Relaxed structures: Zr4Pt7Ge6

In Zr4Pt7Ge6 at 2.5 GPa, every Zr atom was replaced by Ti or Hf. Each began in the structure of Zr4Pt7Ge6, and the atoms and the lattice relaxed at 2.5 GPa within its symmetry.

Ti4Pt7Ge6 (Im-3m), at 2.5 GPa, spin-polarized, relaxed in r2SCAN (VASP):
{"group": "Im-3m", "cell": {"a": 8.127}, "sites": [["Ge", "12e", 0, 0, 0.3102], ["Pt", "2a", 0, 0, 0], ["Pt", "12d", 0, 0.25, 0.5], ["Ti", "8c", 0.25, 0.25, 0.25]]}

Ti4Pt7Ge6 (Im-3m), at 2.5 GPa, spin-polarized, relaxed in PBEsol (GPAW):
{"group": "Im-3m", "cell": {"a": 8.077}, "sites": [["Ge", "12e", 0, 0, 0.3079], ["Pt", "2a", 0, 0, 0], ["Pt", "12d", 0, 0.25, 0.5], ["Ti", "8c", 0.25, 0.25, 0.25]]}

Hf4Pt7Ge6 (Im-3m), at 2.5 GPa, relaxed in r2SCAN (VASP):
{"group": "Im-3m", "cell": {"a": 8.241}, "sites": [["Ge", "12e", 0, 0, 0.3096], ["Hf", "8c", 0.25, 0.25, 0.25], ["Pt", "2a", 0, 0, 0], ["Pt", "12d", 0, 0.25, 0.5]]}

Hf4Pt7Ge6 (Im-3m), at 2.5 GPa, relaxed in PBEsol (GPAW):
{"group": "Im-3m", "cell": {"a": 8.211}, "sites": [["Ge", "12e", 0, 0, 0.3088], ["Hf", "8c", 0.25, 0.25, 0.25], ["Pt", "2a", 0, 0, 0], ["Pt", "12d", 0, 0.25, 0.5]]}
